Computed properties of Ta12AlSi5C6 (P-62m)

This crystal was built from Nb2AlC (P63/mmc) by replacing 83.3% of the Al by Si in an ordered pattern, then replacing Nb by Ta.

How was it computed?
VASP relaxed the cell in r2SCAN, with PBE PAW potentials (C, Al, Si, Ta_pv), a 520 eV cutoff, Gaussian smearing of 0.1 eV. A copy was also relaxed with the machine-learned potential PET-OMAD-S.

Computing times, on virtual CPUs of a shared Intel Xeon server
Method | k-points | One run
r2SCAN (VASP) | 6×6×2 | not given
r2SCAN (GPAW) | 6×6×2 | 6.6 min on 8 CPUs
OFR2 (VASP) | 6×6×2 | not given
PET-OMAD-S | n/a | under 1 s on 1 CPU
One run is the wall time to compute the 24-atom cell from scratch, at fixed geometry with those k-points, plus any analysis of its bands, orbitals and charges, which differs between methods.

The formation energy's elemental references include diamond-cubic C. The density of states is a broadened average over interpolated bands, and can be 20% or more from the value at the Fermi level itself.

Where are the atoms?
The crystal is hexagonal, P-62m (No. 189), with a = 5.518 Å, c = 12.577 Å. Its sites are C 6i (0, 0.6678, 0.2536); Si 2c (1/3, 2/3, 0), 3g (0, 0.3327, 1/2); Al 1a (0, 0, 0); Ta 4h (1/3, 2/3, 0.3506), 2e (0, 0, 0.3485), 6i (0, 0.3396, 0.1584).

What is known of its stability?
At 0 K, PET-OMAD-S finds no imaginary vibration at the zone centre.

What does the calculation predict?
Property | Method and value
Formation energy (eV/atom) | r2SCAN gives −0.569, PET-OMAD-S gives −0.590
Volume per atom (Å³) | r2SCAN gives 13.82, PET-OMAD-S gives 13.63
Bulk modulus (GPa) | PET-OMAD-S gives 205
Density of states within 0.4 eV of E_F (states/eV per atom) | r2SCAN gives 0.33

It has no band gap in r2SCAN, and the states at the Fermi level are mainly Ta d.